Relaxed structures: MnCo2Al

In MnCo2Al, one Co atom in 16 was replaced by Cu, Zn or Pt. All runs used one cell of 32 atoms, in which the atoms and the lattice relaxed.

Cu substituting for Co in MnCo2Al (Fm-3m), 1 in 16, spin-polarized, relaxed in PBEsol:
{"group": "F-43m", "cell": {"a": 11.288}, "sites": [["Al", "16e", 0.1246, 0.1246, 0.3754], ["Al", "16e", 0.1267, 0.1267, 0.8733], ["Co", "4b", 0, 0, 0.5], ["Co", "4c", 0.25, 0.25, 0.25], ["Co", "4d", 0.25, 0.25, 0.75], ["Co", "24f", 0, 0, 0.2492], ["Co", "24g", 0.0001, 0.25, 0.75], ["Cu", "4a", 0, 0, 0], ["Mn", "16e", 0.125, 0.125, 0.625], ["Mn", "16e", 0.1272, 0.1272, 0.1272]]}

Cu substituting for Co in MnCo2Al (Fm-3m), 1 in 16, spin-polarized, relaxed in r2SCAN:
{"group": "F-43m", "cell": {"a": 11.365}, "sites": [["Al", "16e", 0.1245, 0.1245, 0.3755], ["Al", "16e", 0.1271, 0.1271, 0.8729], ["Co", "4b", 0, 0, 0.5], ["Co", "4c", 0.25, 0.25, 0.25], ["Co", "4d", 0.25, 0.25, 0.75], ["Co", "24f", 0, 0, 0.2488], ["Co", "24g", 0.0002, 0.25, 0.75], ["Cu", "4a", 0, 0, 0], ["Mn", "16e", 0.1249, 0.1249, 0.6249], ["Mn", "16e", 0.1276, 0.1276, 0.1276]]}

Zn substituting for Co in MnCo2Al (Fm-3m), 1 in 16, spin-polarized, relaxed in PBEsol:
{"group": "F-43m", "cell": {"a": 11.293}, "sites": [["Al", "16e", 0.1247, 0.1247, 0.3753], ["Al", "16e", 0.1277, 0.1277, 0.8723], ["Co", "4b", 0, 0, 0.5], ["Co", "4c", 0.25, 0.25, 0.25], ["Co", "4d", 0.25, 0.25, 0.75], ["Co", "24f", 0, 0, 0.2497], ["Co", "24g", 0.0001, 0.25, 0.25], ["Mn", "16e", 0.1246, 0.1246, 0.6246], ["Mn", "16e", 0.1266, 0.1266, 0.1266], ["Zn", "4a", 0, 0, 0]]}

Zn substituting for Co in MnCo2Al (Fm-3m), 1 in 16, spin-polarized, relaxed in r2SCAN:
{"group": "F-43m", "cell": {"a": 11.398}, "sites": [["Al", "16e", 0.1242, 0.1242, 0.3758], ["Al", "16e", 0.1293, 0.1293, 0.8707], ["Co", "4b", 0, 0, 0.5], ["Co", "4c", 0.25, 0.25, 0.25], ["Co", "4d", 0.25, 0.25, 0.75], ["Co", "24f", 0, 0, 0.2482], ["Co", "24g", 0.0002, 0.25, 0.75], ["Mn", "16e", 0.1246, 0.1246, 0.6246], ["Mn", "16e", 0.1287, 0.1287, 0.1287], ["Zn", "4a", 0, 0, 0]]}

Pt substituting for Co in MnCo2Al (Fm-3m), 1 in 16, spin-polarized, relaxed in PBEsol:
{"group": "F-43m", "cell": {"a": 11.322}, "sites": [["Al", "16e", 0.1242, 0.1242, 0.3758], ["Al", "16e", 0.1283, 0.1283, 0.8717], ["Co", "4b", 0, 0, 0.5], ["Co", "4c", 0.25, 0.25, 0.25], ["Co", "4d", 0.25, 0.25, 0.75], ["Co", "24f", 0, 0, 0.25], ["Co", "24g", 0.0002, 0.25, 0.25], ["Mn", "16e", 0.1247, 0.1247, 0.6247], ["Mn", "16e", 0.1292, 0.1292, 0.1292], ["Pt", "4a", 0, 0, 0]]}

Pt substituting for Co in MnCo2Al (Fm-3m), 1 in 16, spin-polarized, relaxed in r2SCAN:
{"group": "F-43m", "cell": {"a": 11.398}, "sites": [["Al", "16e", 0.1241, 0.1241, 0.3759], ["Al", "16e", 0.1282, 0.1282, 0.8718], ["Co", "4b", 0, 0, 0.5], ["Co", "4c", 0.25, 0.25, 0.25], ["Co", "4d", 0.25, 0.25, 0.75], ["Co", "24f", 0, 0, 0.25], ["Co", "24g", 0, 0.25, 0.25], ["Mn", "16e", 0.1247, 0.1247, 0.6247], ["Mn", "16e", 0.1292, 0.1292, 0.1292], ["Pt", "4a", 0, 0, 0]]}
